Relaxed structures: TiCrSb2

Films of TiCrSb2 with (11-20) faces were cut to different thicknesses. Each has the bulk's composition, and bare surfaces. The in-plane lattice was held at the bulk's, and all atoms relaxed.

The (11-20) surface of TiCrSb2 (P-3m1), 4.0 Å film, spin-polarized, relaxed in PBEsol (Quantum ESPRESSO):
8
Lattice="5.7285 0 0 0 7.0049 0 0 0 15.0226" pbc="T T F"
Sb 4.23 1.751 6.071
Sb 1.499 5.254 6.071
Ti 0 0 7.511
Cr 2.864 0 7.511
Ti 0 3.502 7.511
Cr 2.864 3.502 7.511
Sb 1.499 1.751 8.952
Sb 4.23 5.254 8.952

The (11-20) surface of TiCrSb2 (P-3m1), 6.1 Å film, spin-polarized, relaxed in PBEsol (Quantum ESPRESSO):
12
Lattice="5.7285 0 0 0 7.0049 0 0 0 17.0451" pbc="T T F"
Sb 4.234 1.212 6.502
Sb 1.495 5.793 6.502
Ti 0 3.502 6.622
Cr 2.864 3.502 6.554
Ti 0 0 8.523
Cr 2.864 0 8.523
Sb 1.536 2.313 8.523
Sb 4.193 4.692 8.523
Ti 0 3.502 10.423
Sb 4.234 1.212 10.543
Cr 2.864 3.502 10.491
Sb 1.495 5.793 10.543

The (11-20) surface of TiCrSb2 (P-3m1), 8.1 Å film, spin-polarized, relaxed in PBEsol (Quantum ESPRESSO):
16
Lattice="5.7285 0 0 0 7.0049 0 0 0 19.0677" pbc="T T F"
Sb 4.252 1.252 6.4
Sb 1.476 5.753 6.4
Ti 0 3.502 6.748
Cr 2.864 3.502 6.69
Ti 0 0 8.335
Cr 2.864 0 8.337
Sb 1.529 2.328 8.667
Sb 4.2 4.677 8.667
Sb 4.2 1.175 10.4
Sb 1.529 5.83 10.4
Ti 0 3.502 10.732
Cr 2.864 3.502 10.73
Ti 0 0 12.319
Cr 2.864 0 12.377
Sb 1.476 2.25 12.667
Sb 4.252 4.755 12.667
